Relaxed structures: Nb2Mo2SSe7

A uniaxial stress strained Nb2Mo2SSe7 along [1-100]. Positive strain is tensile. The atoms and the rest of the lattice relaxed, so that the only stress is the imposed one.

Nb2Mo2SSe7 (P3m1), -1.6% uniaxial strain along [1-100], relaxed in PBE+D3(BJ) (GPAW):
{"group": "Cm", "cell": {"a": 5.68, "b": 3.348, "c": 25.079, "beta": 90.02}, "sites": [["Mo", "2a", 0.1651, 0.5, 0.8747], ["Mo", "2a", 0.3338, 0, 0.1258], ["Nb", "2a", 0.1673, 0.5, 0.3793], ["Nb", "2a", 0.3338, 0, 0.6231], ["S", "2a", 0.3321, 0, 0.4402], ["Se", "2a", 0.1685, 0.5, 0.0597], ["Se", "2a", 0.1688, 0.5, 0.192], ["Se", "2a", 0.1689, 0.5, 0.5545], ["Se", "2a", 0.169, 0.5, 0.6916], ["Se", "2a", 0.3301, 0, 0.8085], ["Se", "2a", 0.3303, 0, 0.9408], ["Se", "2a", 0.3322, 0, 0.3098]]}

Nb2Mo2SSe7 (P3m1), -0.8% uniaxial strain along [1-100], relaxed in PBE+D3(BJ) (GPAW):
{"group": "Cm", "cell": {"a": 5.726, "b": 3.34, "c": 25.058, "beta": 90.01}, "sites": [["Mo", "2a", 0.1665, 0.5, 0.8747], ["Mo", "2a", 0.3336, 0, 0.1257], ["Nb", "2a", 0.1667, 0.5, 0.3793], ["Nb", "2a", 0.3333, 0, 0.6231], ["S", "2a", 0.3324, 0, 0.4402], ["Se", "2a", 0.1675, 0.5, 0.5546], ["Se", "2a", 0.1675, 0.5, 0.6916], ["Se", "2a", 0.1676, 0.5, 0.0597], ["Se", "2a", 0.1677, 0.5, 0.1919], ["Se", "2a", 0.3324, 0, 0.8086], ["Se", "2a", 0.3324, 0, 0.9408], ["Se", "2a", 0.3325, 0, 0.3099]]}

Nb2Mo2SSe7 (P3m1), +0.8% uniaxial strain along [1-100], relaxed in PBE+D3(BJ) (GPAW):
{"group": "Cm", "cell": {"a": 5.819, "b": 3.326, "c": 24.996, "beta": 90.01}, "sites": [["Mo", "2a", 0.1669, 0.5, 0.1258], ["Mo", "2a", 0.3331, 0, 0.8748], ["Nb", "2a", 0.1666, 0.5, 0.6229], ["Nb", "2a", 0.3334, 0, 0.3793], ["S", "2a", 0.1658, 0.5, 0.44], ["Se", "2a", 0.1658, 0.5, 0.8088], ["Se", "2a", 0.1658, 0.5, 0.9408], ["Se", "2a", 0.1659, 0.5, 0.31], ["Se", "2a", 0.334, 0, 0.5546], ["Se", "2a", 0.3341, 0, 0.6914], ["Se", "2a", 0.3342, 0, 0.0599], ["Se", "2a", 0.3343, 0, 0.1918]]}

Nb2Mo2SSe7 (P3m1), +1.6% uniaxial strain along [1-100], relaxed in PBE+D3(BJ) (GPAW):
{"group": "Cm", "cell": {"a": 5.865, "b": 3.32, "c": 24.964, "beta": 90.02}, "sites": [["Mo", "2a", 0.1671, 0.5, 0.1258], ["Mo", "2a", 0.3329, 0, 0.8748], ["Nb", "2a", 0.1663, 0.5, 0.6229], ["Nb", "2a", 0.3336, 0, 0.3793], ["S", "2a", 0.1652, 0.5, 0.4399], ["Se", "2a", 0.1649, 0.5, 0.8089], ["Se", "2a", 0.165, 0.5, 0.9407], ["Se", "2a", 0.1654, 0.5, 0.3101], ["Se", "2a", 0.3346, 0, 0.5546], ["Se", "2a", 0.3347, 0, 0.6912], ["Se", "2a", 0.335, 0, 0.06], ["Se", "2a", 0.3352, 0, 0.1918]]}

Nb2Mo2SSe7 (P3m1), +1.6% uniaxial strain along [1-100], other dimensions held, relaxed in PBE+D3(BJ) (GPAW):
{"group": "Cm", "cell": {"a": 5.865, "b": 3.333, "c": 25.029, "beta": 90.0}, "sites": [["Mo", "2a", 0.1671, 0.5, 0.8742], ["Mo", "2a", 0.333, 0, 0.1252], ["Nb", "2a", 0.1663, 0.5, 0.3771], ["Nb", "2a", 0.3336, 0, 0.6206], ["S", "2a", 0.1655, 0.5, 0.5603], ["Se", "2a", 0.1653, 0.5, 0.0595], ["Se", "2a", 0.1654, 0.5, 0.1909], ["Se", "2a", 0.1658, 0.5, 0.6897], ["Se", "2a", 0.3343, 0, 0.309], ["Se", "2a", 0.3343, 0, 0.4451], ["Se", "2a", 0.3348, 0, 0.8085], ["Se", "2a", 0.3348, 0, 0.9398]]}
